Relaxed structures: AlB5N6

In AlB5N6, every N atom was replaced by P, As or Sb. Each began in the structure of AlB5N6, and the atoms and the lattice relaxed within its symmetry.

AlB5N6 (Amm2), unstable to distortion according to a learned potential, relaxed in PBE+D3(BJ):
{"group": "Amm2", "cell": {"a": 6.652, "b": 2.588, "c": 13.751}, "sites": [["Al", "2a", 0, 0, 0.3408], ["B", "2a", 0, 0, 0.0137], ["B", "2a", 0, 0, 0.664], ["B", "2b", 0.5, 0, 0.3274], ["B", "2b", 0.5, 0, 0.6615], ["B", "2b", 0.5, 0, 0.9955], ["N", "2a", 0, 0, 0.1152], ["N", "2a", 0, 0, 0.4659], ["N", "2a", 0, 0, 0.7642], ["N", "2b", 0.5, 0, 0.2173], ["N", "2b", 0.5, 0, 0.5507], ["N", "2b", 0.5, 0, 0.8837]]}
